Relaxed structures: Ca3Pt4Si2

Films of Ca3Pt4Si2 with (010) faces were cut to different thicknesses. Each has the bulk's composition, and bare surfaces. Indices refer to the conventional cell of the ordered crystal (C2/m). The in-plane lattice was held at the bulk's, and all atoms relaxed.

Ca3Pt4Si2 (C2/m), relaxed in r2SCAN+SOC:
{"group": "C2/m", "cell": {"a": 10.603, "b": 4.24, "c": 8.359, "beta": 108.51}, "sites": [["Ca", "2a", 0, 0, 0], ["Ca", "4i", 0.124, 0.5, 0.6968], ["Pt", "4i", 0.1094, 0, 0.425], ["Pt", "4i", 0.222, 0.5, 0.0843], ["Si", "4i", 0.1746, 0.5, 0.3385]]}

The (010) surface of Ca3Pt4Si2 (C2/m), 4.2 Å film, relaxed in r2SCAN:
18
Lattice="8.3679 -0.0177 0 -3.4022 10.0614 0 0 0 15.1182" pbc="T T F"
Ca 5.479 1.365 6.231
Ca -0.513 8.679 6.231
Si 2.266 1.79 6.334
Si 2.7 8.254 6.334
Pt 0.074 2.412 6.648
Pt 4.892 7.631 6.648
Pt 3.223 3.905 6.891
Pt 1.742 6.139 6.891
Ca -1.701 5.031 6.965
Ca 0 0 8.153
Pt 3.444 1.108 8.227
Pt 1.522 8.935 8.227
Pt 6.593 2.601 8.471
Pt -1.628 7.443 8.471
Si 4.401 3.223 8.784
Si 0.565 6.821 8.784
Ca 1.188 3.648 8.887
Ca 3.778 6.396 8.887

The (010) surface of Ca3Pt4Si2 (C2/m), 4.2 Å film, relaxed in PBEsol:
18
Lattice="8.2728 -0.0022 0 -3.3451 9.9652 0 0 0 15.1182" pbc="T T F"
Ca 5.426 1.372 6.23
Ca -0.498 8.591 6.23
Si 2.249 1.779 6.315
Si 2.679 8.184 6.315
Pt 0.072 2.418 6.638
Pt 4.856 7.545 6.638
Pt 3.194 3.881 6.896
Pt 1.734 6.082 6.896
Ca -1.673 4.983 6.974
Ca 0 0 8.145
Pt 3.406 1.099 8.223
Pt 1.522 8.864 8.223
Pt 6.528 2.563 8.48
Pt -1.601 7.4 8.48
Si 4.351 3.201 8.803
Si 0.576 6.762 8.803
Ca 1.174 3.608 8.888
Ca 3.754 6.355 8.888

The (010) surface of Ca3Pt4Si2 (C2/m), 4.2 Å film, relaxed in r2SCAN+SOC:
18
Lattice="8.3589 0.0029 0 -3.3738 10.0545 0 0 0 15.1182" pbc="T T F"
Ca 5.574 1.363 6.147
Ca -0.589 8.694 6.147
Si 2.242 1.79 6.297
Si 2.743 8.267 6.297
Pt 0.066 2.426 6.644
Pt 4.919 7.632 6.644
Pt 3.111 3.874 7.023
Ca -1.687 5.027 6.969
Pt 1.874 6.184 7.023
Ca 0 0 8.149
Pt 3.561 1.157 8.095
Pt 1.424 8.901 8.095
Pt 6.606 2.604 8.474
Pt -1.621 7.453 8.474
Si 4.43 3.24 8.821
Si 0.555 6.817 8.821
Ca 1.098 3.667 8.971
Ca 3.887 6.39 8.971

The (010) surface of Ca3Pt4Si2 (C2/m), 6.4 Å film, relaxed in r2SCAN:
27
Lattice="8.3679 -0.0177 0 -3.4022 10.0614 0 0 0 17.2364" pbc="T T F"
Ca 5.456 1.314 6.428
Ca -0.49 8.729 6.428
Si 2.197 1.768 6.622
Pt -0.053 2.327 6.614
Ca -1.701 5.031 6.622
Pt 5.019 7.717 6.614
Si 2.768 8.276 6.622
Pt 3.274 3.873 6.67
Pt 1.691 6.171 6.67
Ca 0 0 8.618
Pt 3.172 0.921 8.618
Pt 6.588 2.849 8.618
Si 4.322 3.135 8.618
Ca 1.141 3.847 8.618
Ca 3.824 6.197 8.618
Si 0.643 6.909 8.618
Pt -1.623 7.195 8.618
Pt 1.794 9.123 8.618
Si 2.197 1.768 10.614
Pt -0.053 2.327 10.622
Pt 3.274 3.873 10.567
Ca -1.701 5.031 10.615
Pt 1.691 6.171 10.567
Pt 5.019 7.717 10.622
Si 2.768 8.276 10.614
Ca 5.456 1.314 10.808
Ca -0.49 8.729 10.808

The (010) surface of Ca3Pt4Si2 (C2/m), 6.4 Å film, relaxed in PBEsol:
27
Lattice="8.2728 -0.0022 0 -3.3451 9.9652 0 0 0 17.2364" pbc="T T F"
Ca 5.39 1.317 6.402
Ca -0.462 8.646 6.402
Si 2.184 1.765 6.614
Pt -0.06 2.313 6.621
Ca -1.673 4.983 6.627
Pt 4.988 7.65 6.621
Si 2.743 8.198 6.614
Pt 3.25 3.867 6.657
Pt 1.678 6.096 6.657
Ca 0 0 8.618
Pt 3.13 0.89 8.618
Pt 6.504 2.81 8.618
Si 4.241 3.08 8.618
Ca 1.127 3.823 8.618
Ca 3.8 6.14 8.618
Si 0.686 6.883 8.618
Pt -1.577 7.153 8.618
Pt 1.798 9.073 8.618
Si 2.184 1.765 10.623
Pt -0.06 2.313 10.615
Pt 3.25 3.867 10.579
Ca -1.673 4.983 10.609
Pt 1.678 6.096 10.579
Pt 4.988 7.65 10.615
Si 2.743 8.198 10.623
Ca 5.39 1.317 10.834
Ca -0.462 8.646 10.834

The (010) surface of Ca3Pt4Si2 (C2/m), 6.4 Å film, relaxed in r2SCAN+SOC:
27
Lattice="8.3589 0.0029 0 -3.3738 10.0545 0 0 0 17.2364" pbc="T T F"
Ca 5.448 1.327 6.423
Ca -0.463 8.73 6.423
Si 2.193 1.781 6.628
Pt -0.061 2.331 6.624
Ca -1.687 5.027 6.612
Pt 5.047 7.727 6.624
Si 2.793 8.276 6.628
Pt 3.266 3.883 6.665
Pt 1.72 6.174 6.665
Ca 0 0 8.618
Pt 3.175 0.925 8.618
Pt 6.584 2.862 8.618
Si 4.31 3.138 8.618
Ca 1.139 3.865 8.618
Ca 3.846 6.192 8.618
Si 0.675 6.919 8.618
Pt -1.599 7.196 8.618
Pt 1.811 9.132 8.618
Si 2.193 1.781 10.608
Pt -0.061 2.331 10.613
Pt 3.266 3.883 10.572
Ca -1.687 5.027 10.624
Pt 1.72 6.174 10.572
Pt 5.047 7.727 10.613
Si 2.793 8.276 10.608
Ca 5.448 1.327 10.813
Ca -0.463 8.73 10.813

The (010) surface of Ca3Pt4Si2 (C2/m), 8.5 Å film, relaxed in r2SCAN:
36
Lattice="8.3679 -0.0177 0 -3.4022 10.0614 0 0 0 19.3546" pbc="T T F"
Ca 5.449 1.319 6.422
Ca -0.483 8.724 6.422
Si 2.279 1.864 6.472
Si 2.687 8.179 6.472
Pt 0.022 2.31 6.61
Ca -1.701 5.031 6.625
Pt 4.944 7.733 6.61
Pt 3.362 3.936 6.704
Pt 1.604 6.108 6.704
Ca 0 0 8.512
Pt 3.187 1.037 8.523
Pt 6.653 2.835 8.524
Pt -1.687 7.209 8.524
Pt 1.779 9.007 8.523
Si 4.364 3.26 8.7
Ca 1.208 3.775 8.713
Ca 3.758 6.269 8.713
Si 0.602 6.783 8.7
Ca 5.459 1.238 10.641
Ca -0.493 8.806 10.641
Si 2.303 1.753 10.655
Si 2.663 8.291 10.655
Pt 0.014 2.178 10.83
Pt 3.48 3.976 10.831
Ca -1.701 5.031 10.843
Pt 1.485 6.068 10.831
Pt 4.951 7.866 10.83
Ca 0 0 12.73
Pt 3.305 1.077 12.651
Pt 6.645 2.703 12.745
Pt -1.679 7.341 12.745
Pt 1.661 8.966 12.651
Si 4.388 3.149 12.882
Ca 1.218 3.694 12.933
Ca 3.748 6.35 12.933
Si 0.577 6.895 12.882

The (010) surface of Ca3Pt4Si2 (C2/m), 8.5 Å film, relaxed in PBEsol:
36
Lattice="8.2728 -0.0022 0 -3.3451 9.9652 0 0 0 19.3546" pbc="T T F"
Ca 5.4 1.325 6.412
Ca -0.472 8.638 6.412
Si 2.276 1.861 6.481
Si 2.652 8.102 6.481
Pt 0.022 2.299 6.61
Ca -1.673 4.983 6.646
Pt 4.905 7.664 6.61
Pt 3.352 3.933 6.695
Pt 1.576 6.03 6.695
Ca 0 0 8.516
Pt 3.169 1.011 8.53
Pt 6.594 2.799 8.55
Pt -1.666 7.164 8.55
Pt 1.759 8.952 8.53
Si 4.307 3.213 8.706
Ca 1.199 3.755 8.696
Ca 3.729 6.208 8.696
Si 0.62 6.75 8.706
Si 2.293 1.767 10.649
Si 2.635 8.196 10.649
Ca 5.401 1.226 10.658
Ca -0.473 8.738 10.658
Pt 0.007 2.182 10.805
Pt 3.432 3.969 10.825
Ca -1.673 4.983 10.839
Pt 1.496 5.994 10.825
Pt 4.921 7.781 10.805
Ca 0 0 12.709
Pt 3.248 1.047 12.66
Pt 6.578 2.682 12.744
Pt -1.65 7.282 12.744
Pt 1.679 8.916 12.66
Si 4.325 3.12 12.873
Ca 1.201 3.655 12.943
Ca 3.727 6.308 12.943
Si 0.603 6.844 12.873

The (010) surface of Ca3Pt4Si2 (C2/m), 8.5 Å film, relaxed in r2SCAN+SOC:
36
Lattice="8.3589 0.0029 0 -3.3738 10.0545 0 0 0 19.3546" pbc="T T F"
Ca 5.449 1.334 6.426
Ca -0.464 8.723 6.426
Si 2.273 1.878 6.486
Si 2.712 8.179 6.486
Pt 0.017 2.318 6.612
Ca -1.687 5.027 6.621
Pt 4.968 7.739 6.612
Pt 3.357 3.949 6.714
Pt 1.628 6.108 6.714
Ca 0 0 8.513
Pt 3.192 1.043 8.522
Pt 6.663 2.85 8.531
Pt -1.678 7.207 8.531
Pt 1.793 9.014 8.522
Si 4.371 3.264 8.706
Ca 1.212 3.788 8.721
Ca 3.773 6.269 8.721
Si 0.614 6.793 8.706
Ca 5.46 1.242 10.634
Si 2.301 1.766 10.648
Si 2.684 8.291 10.648
Ca -0.475 8.816 10.634
Pt 0.009 2.18 10.823
Pt 3.48 3.987 10.833
Ca -1.687 5.027 10.841
Pt 1.506 6.071 10.833
Pt 4.977 7.878 10.823
Pt 3.315 1.081 12.641
Pt 1.67 8.976 12.641
Ca 0 0 12.733
Pt 6.655 2.712 12.742
Pt -1.67 7.345 12.742
Si 4.399 3.152 12.868
Ca 1.223 3.696 12.928
Ca 3.762 6.361 12.928
Si 0.586 6.905 12.868
